Relaxed structures: TiFe2

Biaxial strain was applied to TiFe2 in the (0001) plane. Positive strain is tensile. The atoms and the rest of the lattice relaxed, so that the only stress is the imposed one.

TiFe2 (P63/mmc), -1.5% biaxial strain in the (0001) plane, spin-polarized, relaxed in PBEsol (GPAW):
{"group": "P6_3/mmc", "cell": {"a": 4.587, "c": 7.751}, "sites": [["Fe", "2a", 0, 0, 0], ["Fe", "6h", 0.1704, 0.3408, 0.75], ["Ti", "4f", "1/3", "2/3", 0.0662]]}

TiFe2 (P63/mmc), -3% biaxial strain in the (0001) plane, spin-polarized, relaxed in PBEsol (GPAW):
{"group": "P6_3/mmc", "cell": {"a": 4.517, "c": 7.851}, "sites": [["Fe", "2a", 0, 0, 0], ["Fe", "6h", 0.1701, 0.3402, 0.75], ["Ti", "4f", "1/3", "2/3", 0.0677]]}

TiFe2 (P63/mmc), -4.5% biaxial strain in the (0001) plane, spin-polarized, relaxed in PBEsol (GPAW):
{"group": "P6_3/mmc", "cell": {"a": 4.447, "c": 7.955}, "sites": [["Fe", "2a", 0, 0, 0], ["Fe", "6h", 0.1699, 0.3398, 0.75], ["Ti", "4f", "1/3", "2/3", 0.0694]]}

TiFe2 (P63/mmc), -4.5% biaxial strain in the (0001) plane, other dimensions held, spin-polarized, relaxed in PBEsol (GPAW):
{"group": "P6_3/mmc", "cell": {"a": 4.447, "c": 7.648}, "sites": [["Fe", "2a", 0, 0, 0], ["Fe", "6h", 0.1706, 0.3411, 0.75], ["Ti", "4f", "1/3", "2/3", 0.0668]]}
